Relaxed structures: CaCu6As2

One point defect at a time was put into CaCu6As2: As-on-Cu antisite (12-fold site); As vacancy; As interstitial. The perfect cell has 36 atoms. Its lattice was held, and the atoms relaxed.

CaCu6As2 (P4/mmm), relaxed in r2SCAN:
{"group": "P4/mmm", "cell": {"a": 3.928, "c": 8.829}, "sites": [["As", "2h", 0.5, 0.5, 0.1668], ["Ca", "1a", 0, 0, 0], ["Cu", "1b", 0, 0, 0.5], ["Cu", "1d", 0.5, 0.5, 0.5], ["Cu", "4i", 0, 0.5, 0.3246]]}

CaCu6As2 (P4/mmm), relaxed in PBEsol:
{"group": "P4/mmm", "cell": {"a": 3.882, "c": 8.783}, "sites": [["As", "2h", 0.5, 0.5, 0.1601], ["Ca", "1a", 0, 0, 0], ["Cu", "1b", 0, 0, 0.5], ["Cu", "1d", 0.5, 0.5, 0.5], ["Cu", "4i", 0, 0.5, 0.321]]}

A neutral As-on-Cu antisite (12-fold site) in CaCu6As2 (P4/mmm), 36-atom cell, relaxed in r2SCAN:
{"group": "I4/mmm", "cell": {"a": 7.857, "c": 17.657}, "sites": [["As", "2a", 0, 0, 0], ["As", "16m", 0.2482, 0.2482, 0.3323], ["Ca", "4d", 0, 0.5, 0.25], ["Ca", "4e", 0, 0, 0.2505], ["Cu", "2b", 0, 0, 0.5], ["Cu", "4c", 0, 0.5, 0], ["Cu", "8h", 0.2453, 0.2453, 0.5], ["Cu", "16n", 0, 0.2522, 0.4118], ["Cu", "16n", 0, 0.2523, 0.0897]]}

A neutral As-on-Cu antisite (12-fold site) in CaCu6As2 (P4/mmm), 36-atom cell, relaxed in PBEsol:
{"group": "I4/mmm", "cell": {"a": 7.764, "c": 17.567}, "sites": [["As", "2a", 0, 0, 0], ["As", "16m", 0.2483, 0.2483, 0.3293], ["Ca", "4d", 0, 0.5, 0.25], ["Ca", "4e", 0, 0, 0.2506], ["Cu", "2b", 0, 0, 0.5], ["Cu", "4c", 0, 0.5, 0], ["Cu", "8h", 0.246, 0.246, 0.5], ["Cu", "16n", 0, 0.251, 0.4103], ["Cu", "16n", 0, 0.2528, 0.0914]]}

A neutral As vacancy in CaCu6As2 (P4/mmm), 36-atom cell, relaxed in r2SCAN:
{"group": "I4mm", "cell": {"a": 7.857, "c": 17.657}, "sites": [["As", "2a", 0, 0, 0.1802], ["As", "2a", 0, 0, 0.6693], ["As", "2a", 0, 0, 0.8345], ["As", "4b", 0, 0.5, 0.1612], ["As", "4b", 0, 0.5, 0.3352], ["Ca", "8c", 0.2477, 0.2477, 0.747], ["Cu", "2a", 0, 0, 0.4971], ["Cu", "2a", 0, 0, 0.9982], ["Cu", "4b", 0, 0.5, 0.0023], ["Cu", "8c", 0.2499, 0.2499, 0.9998], ["Cu", "8d", 0, 0.2404, 0.0895], ["Cu", "8d", 0, 0.2419, 0.4117], ["Cu", "8d", 0, 0.2451, 0.5872], ["Cu", "8d", 0, 0.2511, 0.9129]]}

A neutral As vacancy in CaCu6As2 (P4/mmm), 36-atom cell, relaxed in PBEsol:
{"group": "I4mm", "cell": {"a": 7.764, "c": 17.567}, "sites": [["As", "2a", 0, 0, 0.1791], ["As", "2a", 0, 0, 0.6722], ["As", "2a", 0, 0, 0.8308], ["As", "4b", 0, 0.5, 0.1665], ["As", "4b", 0, 0.5, 0.3322], ["Ca", "8c", 0.2496, 0.2496, 0.7477], ["Cu", "2a", 0, 0, 0.4977], ["Cu", "2a", 0, 0, 0.9993], ["Cu", "4b", 0, 0.5, 0.0012], ["Cu", "8c", 0.2496, 0.2496, 0.4996], ["Cu", "8d", 0, 0.2405, 0.4089], ["Cu", "8d", 0, 0.2436, 0.0909], ["Cu", "8d", 0, 0.2467, 0.5893], ["Cu", "8d", 0, 0.2503, 0.9111]]}

A neutral As interstitial in CaCu6As2 (P4/mmm), 36-atom cell, relaxed in r2SCAN:
37
Lattice="0 7.8569 0 -7.8569 0 0 3.9285 3.9285 8.8287" pbc="T T T"
Ca -7.795 3.928 0.091
As -5.855 1.863 1.332
As -5.855 5.994 1.332
As -1.813 1.923 1.441
As -1.813 5.934 1.441
Cu -2.72 3.928 2.178
Cu -5.221 3.928 2.278
Cu -3.879 1.79 2.723
Cu -3.879 6.067 2.723
Cu -5.896 7.857 2.886
Cu -1.863 7.857 2.861
Cu 0.067 1.824 2.975
Cu 0.067 6.033 2.975
Cu -1.18 3.928 3.934
As 1.061 3.928 4.088
Cu -3.789 3.928 4.373
Cu -3.886 7.857 4.446
Cu -5.658 6.006 4.468
Cu -2.089 6.046 4.463
Cu -5.658 9.708 4.468
Cu -2.089 9.668 4.463
Cu 0.028 7.857 4.642
Cu 0.041 5.573 5.791
Cu 0.041 10.141 5.791
Cu -2.085 3.928 6.145
Cu -3.86 5.878 6.136
Cu -2.043 7.857 6.099
Cu 2.108 7.857 6.057
Cu -3.86 9.836 6.136
Cu 2.244 3.928 6.158
As -1.83 5.882 7.4
As 1.988 5.907 7.412
As -1.83 9.832 7.4
As 1.988 9.807 7.412
Ca 0.047 7.857 8.432
Ca -3.88 3.928 8.821
Ca 0.112 3.928 8.816

A neutral As interstitial in CaCu6As2 (P4/mmm), 36-atom cell, relaxed in PBEsol:
37
Lattice="0 7.7644 0 -7.7644 0 0 3.8822 3.8822 8.7833" pbc="T T T"
Ca -7.704 3.882 0.08
As -5.819 1.841 1.293
As -5.819 5.923 1.293
As -1.785 1.889 1.384
As -1.785 5.875 1.384
Cu -5.109 3.882 2.193
Cu -2.652 3.882 2.156
Cu -3.837 1.744 2.678
Cu -3.837 6.02 2.678
Cu -5.832 7.764 2.841
Cu -1.834 7.764 2.835
Cu 0.053 1.78 2.97
Cu 0.053 5.984 2.97
Cu -1.13 3.882 3.921
As 1.117 3.882 3.997
Cu -3.762 3.882 4.327
Cu -2.074 5.973 4.449
Cu -3.839 7.764 4.427
Cu -2.074 9.556 4.449
Cu -5.596 5.964 4.461
Cu -5.596 9.565 4.461
Cu 0.039 7.764 4.679
Cu 0.041 5.446 5.767
Cu 0.041 10.082 5.767
Cu -2.083 3.882 6.109
Cu 2.21 3.882 6.116
Cu -3.823 5.804 6.14
Cu -2.046 7.764 6.109
Cu 2.13 7.764 6.098
Cu -3.823 9.725 6.14
As -1.799 5.802 7.396
As 1.94 5.819 7.42
As -1.799 9.727 7.396
As 1.94 9.709 7.42
Ca 0.051 7.764 8.379
Ca -3.836 3.882 8.759
Ca 0.097 3.882 8.771
